Relaxed structures: CH3GeNO

In CH3GeNO, every Ge atom was replaced by Si, Sn or Pb. Each began in the structure of CH3GeNO, and the atoms and the lattice relaxed within its symmetry.

CH3GeNO (Pnma), relaxed in r2SCAN+D3(BJ):
{"group": "Pnma", "cell": {"a": 7.858, "b": 6.474, "c": 6.885}, "sites": [["C", "4c", 0.0031, 0.25, 0.8912], ["Ge", "4c", 0.2427, 0.25, 0.3023], ["H", "4c", 0.1861, 0.75, 0.5979], ["H", "8d", 0.1516, 0.0536, 0.359], ["N", "4c", 0.0563, 0.75, 0.9488], ["O", "4c", 0.0739, 0.25, 0.7404]]}

CH3GeNO (Pnma), relaxed in r2SCAN+rVV10:
{"group": "Pnma", "cell": {"a": 7.823, "b": 6.405, "c": 6.862}, "sites": [["C", "4c", 0.0039, 0.25, 0.891], ["Ge", "4c", 0.2406, 0.25, 0.3022], ["H", "4c", 0.1873, 0.75, 0.5971], ["H", "8d", 0.1491, 0.0512, 0.3595], ["N", "4c", 0.0574, 0.75, 0.9492], ["O", "4c", 0.0767, 0.25, 0.7406]]}

CH3SiNO (Pnma), relaxed in r2SCAN+D3(BJ):
{"group": "Pnma", "cell": {"a": 7.82, "b": 6.285, "c": 6.923}, "sites": [["C", "4c", 0.0002, 0.75, 0.1048], ["H", "4c", 0.213, 0.75, 0.6236], ["H", "8d", 0.1292, 0.0563, 0.3708], ["N", "4c", 0.0881, 0.75, 0.9638], ["O", "4c", 0.0939, 0.25, 0.7633], ["Si", "4c", 0.2277, 0.25, 0.3261]]}

CH3SiNO (Pnma), relaxed in rVV10:
{"group": "Pnma", "cell": {"a": 7.854, "b": 6.253, "c": 6.95}, "sites": [["C", "4c", 0.0006, 0.75, 0.1052], ["H", "4c", 0.2186, 0.75, 0.6259], ["H", "8d", 0.1256, 0.0537, 0.3759], ["N", "4c", 0.0897, 0.75, 0.9643], ["O", "4c", 0.0957, 0.25, 0.7633], ["Si", "4c", 0.2229, 0.25, 0.329]]}

CH3SiNO (Pnma), relaxed in r2SCAN+rVV10:
{"group": "Pnma", "cell": {"a": 7.798, "b": 6.237, "c": 6.905}, "sites": [["C", "4c", 0.0004, 0.25, 0.895], ["H", "4c", 0.2129, 0.75, 0.6223], ["H", "8d", 0.1285, 0.0546, 0.3706], ["N", "4c", 0.0877, 0.75, 0.9635], ["O", "4c", 0.095, 0.25, 0.7629], ["Si", "4c", 0.2273, 0.25, 0.3255]]}

CH3SnNO (Pnma), relaxed in r2SCAN+D3(BJ):
{"group": "Pnma", "cell": {"a": 7.834, "b": 6.935, "c": 7.042}, "sites": [["C", "4c", 0.0293, 0.25, 0.8983], ["H", "4c", 0.1351, 0.75, 0.5671], ["H", "8d", 0.1796, 0.0401, 0.3642], ["N", "4c", 0.001, 0.75, 0.9336], ["O", "4c", 0.0657, 0.25, 0.7362], ["Sn", "4c", 0.2485, 0.75, 0.7717]]}

CH3SnNO (Pnma), relaxed in rVV10:
{"group": "Pnma", "cell": {"a": 7.949, "b": 6.82, "c": 7.0}, "sites": [["C", "4c", 0.0284, 0.25, 0.8909], ["H", "4c", 0.1376, 0.75, 0.5651], ["H", "8d", 0.1765, 0.0338, 0.366], ["N", "4c", 0.0041, 0.75, 0.9393], ["O", "4c", 0.0678, 0.25, 0.7268], ["Sn", "4c", 0.2488, 0.25, 0.2732]]}

CH3SnNO (Pnma), relaxed in r2SCAN+rVV10:
{"group": "Pnma", "cell": {"a": 7.8, "b": 6.854, "c": 7.02}, "sites": [["C", "4c", 0.0301, 0.25, 0.8967], ["H", "4c", 0.134, 0.75, 0.5671], ["H", "8d", 0.1782, 0.0375, 0.3648], ["N", "4c", 0.0009, 0.75, 0.9347], ["O", "4c", 0.0672, 0.25, 0.7343], ["Sn", "4c", 0.2498, 0.75, 0.7714]]}

CH3PbNO (Pnma), relaxed in rVV10:
{"group": "Pnma", "cell": {"a": 8.274, "b": 6.67, "c": 7.039}, "sites": [["C", "4c", 0.0256, 0.25, 0.8827], ["H", "4c", 0.1426, 0.75, 0.5647], ["H", "8d", 0.1711, 0.0204, 0.3701], ["N", "4c", 0.0077, 0.75, 0.9497], ["O", "4c", 0.0637, 0.25, 0.7185], ["Pb", "4c", 0.2372, 0.25, 0.2731]]}

CH3PbNO (Pnma), relaxed in r2SCAN+rVV10:
{"group": "Pnma", "cell": {"a": 8.125, "b": 6.693, "c": 7.06}, "sites": [["C", "4c", 0.0281, 0.25, 0.8868], ["H", "4c", 0.1384, 0.75, 0.5696], ["H", "8d", 0.1722, 0.0254, 0.3685], ["N", "4c", 0.005, 0.75, 0.9471], ["O", "4c", 0.0659, 0.25, 0.7247], ["Pb", "4c", 0.2394, 0.25, 0.2727]]}

CH3SiNO (Pnma), held on the lattice of CH3GeNO, relaxed in r2SCAN+D3(BJ):
{"group": "Pnma", "cell": {"a": 7.853, "b": 6.487, "c": 6.882}, "sites": [["C", "4c", 0.0011, 0.75, 0.1061], ["H", "4c", 0.2098, 0.75, 0.6194], ["H", "8d", 0.1328, 0.062, 0.3675], ["N", "4c", 0.0859, 0.75, 0.962], ["O", "4c", 0.0904, 0.25, 0.7591], ["Si", "4c", 0.2308, 0.25, 0.323]]}

CH3SiNO (Pnma), held on the lattice of CH3GeNO, relaxed in rVV10:
{"group": "Pnma", "cell": {"a": 7.911, "b": 6.453, "c": 6.841}, "sites": [["C", "4c", 0.0008, 0.75, 0.1078], ["H", "4c", 0.2105, 0.75, 0.6154], ["H", "8d", 0.1338, 0.0595, 0.3682], ["N", "4c", 0.0844, 0.75, 0.9607], ["O", "4c", 0.0904, 0.25, 0.7546], ["Si", "4c", 0.2302, 0.25, 0.3213]]}

CH3SiNO (Pnma), held on the lattice of CH3GeNO, relaxed in r2SCAN+rVV10:
{"group": "Pnma", "cell": {"a": 7.817, "b": 6.407, "c": 6.857}, "sites": [["C", "4c", 0.0006, 0.25, 0.8932], ["H", "4c", 0.2064, 0.75, 0.6164], ["H", "8d", 0.1341, 0.0594, 0.3653], ["N", "4c", 0.0834, 0.75, 0.9612], ["O", "4c", 0.0916, 0.25, 0.7571], ["Si", "4c", 0.2327, 0.25, 0.3207]]}
